Relaxed structures: Au

Films of Au with (111) faces were cut to different thicknesses. Each has the bulk's composition, and bare surfaces. The in-plane lattice was held at the bulk's, and all atoms relaxed.

The (111) surface of Au (Fm-3m), 7.1 Å film, relaxed in PBEsol (Quantum ESPRESSO):
3
Lattice="2.8824 0 0 -1.4412 2.4963 0 0 0 17.7092" pbc="T T F"
Au 0 1.664 6.482
Au 1.441 0.832 8.855
Au 0 0 11.227

The (111) surface of Au (Fm-3m), 11.8 Å film, relaxed in PBEsol (Quantum ESPRESSO):
5
Lattice="2.8824 0 0 -1.4412 2.4963 0 0 0 22.4185" pbc="T T F"
Au 0 1.664 6.518
Au 1.441 0.832 8.878
Au 0 0 11.209
Au 0 1.664 13.541
Au 1.441 0.832 15.901

The (111) surface of Au (Fm-3m), 16.5 Å film, relaxed in PBEsol (Quantum ESPRESSO):
7
Lattice="2.8824 0 0 -1.4412 2.4963 0 0 0 27.1277" pbc="T T F"
Au 0 1.664 6.479
Au 1.441 0.832 8.863
Au 0 0 11.212
Au 0 1.664 13.564
Au 1.441 0.832 15.916
Au 0 0 18.265
Au 0 1.664 20.649

The (111) surface of Au (Fm-3m), 21.2 Å film, relaxed in PBEsol (Quantum ESPRESSO):
9
Lattice="2.8824 0 0 -1.4412 2.4963 0 0 0 31.837" pbc="T T F"
Au 0 1.664 6.499
Au 1.441 0.832 8.877
Au 0 0 11.221
Au 0 1.664 13.566
Au 1.441 0.832 15.918
Au 0 0 18.271
Au 0 1.664 20.616
Au 1.441 0.832 22.96
Au 0 0 25.338
